Relaxed structures: GaBNSb

One point defect at a time was put into GaBNSb: Ga vacancy; Ga-on-Sb antisite; N interstitial. The perfect cell has 36 atoms. Its lattice was held, and the atoms relaxed.

A neutral Ga vacancy in GaBNSb (P3m1), 36-atom cell, relaxed in PBEsol (VASP):
{"group": "R3m", "cell": {"a": 10.339, "c": 17.5}, "sites": [["B", "9b", 0.0966, 0.5483, 0.6952], ["B", "9b", 0.1075, 0.2151, 0.3584], ["B", "9b", 0.1109, 0.2219, 0.6934], ["Ga", "3a", 0, 0, 0.4761], ["Ga", "3a", 0, 0, 0.8208], ["Ga", "18c", 0.0046, 0.3373, 0.1471], ["N", "9b", 0.0654, 0.5327, 0.7756], ["N", "9b", 0.1102, 0.5551, 0.4474], ["N", "9b", 0.1104, 0.5552, 0.1116], ["Sb", "3a", 0, 0, 0.2879], ["Sb", "3a", 0, 0, 0.6317], ["Sb", "3a", 0, 0, 0.9773], ["Sb", "18c", 0.0027, 0.3349, 0.2971]]}

A neutral Ga-on-Sb antisite in GaBNSb (P3m1), 36-atom cell, relaxed in PBEsol (VASP):
{"group": "R3m", "cell": {"a": 10.339, "c": 17.5}, "sites": [["B", "9b", 0.1065, 0.213, 0.3583], ["B", "9b", 0.1107, 0.5554, 0.691], ["B", "9b", 0.1109, 0.2219, 0.6905], ["Ga", "3a", 0, 0, 0.1599], ["Ga", "3a", 0, 0, 0.3016], ["Ga", "3a", 0, 0, 0.4783], ["Ga", "3a", 0, 0, 0.8143], ["Ga", "18c", 0.0005, 0.3353, 0.8134], ["N", "9b", 0.1082, 0.5541, 0.7788], ["N", "9b", 0.1109, 0.5555, 0.445], ["N", "9b", 0.111, 0.5555, 0.1124], ["Sb", "3a", 0, 0, 0.6314], ["Sb", "3a", 0, 0, 0.9668], ["Sb", "18c", 0.0045, 0.3372, 0.9649]]}

A neutral N interstitial in GaBNSb (P3m1), 36-atom cell, relaxed in PBEsol (VASP):
37
Lattice="0 5.9693 5.8334 -5.1695 2.9846 -5.8334 -5.1695 -2.9846 5.8334" pbc="T T T"
Ga -5.204 3.065 -3.282
Sb -5.163 3.039 -0.627
B -8.6 0.913 0.352
B -1.643 1.008 0.368
B -5.072 1.054 0.366
B -6.959 3.926 0.373
N -4.075 5.659 0.675
B -5.168 6.668 0.69
B -3.841 4.213 0.767
N -8.634 0.978 1.9
N -5.164 0.999 1.911
N -1.716 1.013 1.91
N -6.884 3.996 1.921
N -3.443 3.794 2.115
N -5.353 7.121 2.108
Ga -8.679 2.985 2.299
Ga -6.869 0.029 2.544
Ga -3.442 0.01 2.504
Ga -1.713 2.944 2.538
Ga -3.363 6.082 2.52
Ga -5.209 2.917 2.581
Ga -6.953 5.998 2.572
Sb -8.12 3.098 4.821
Sb -3.524 -0.077 5.162
Sb -6.98 0.11 5.173
Sb -1.675 2.921 5.2
Sb -5.007 2.988 5.193
Sb -3.363 6 5.191
Sb -6.797 6.052 5.19
B -5.22 1.015 6.178
B -3.331 4.015 6.208
B -6.679 4.078 6.219
N -5.226 1.004 7.728
N -6.796 4.039 7.733
N -3.449 3.989 7.751
Ga -5.149 2.986 8.389
Sb -5.085 2.789 11.039
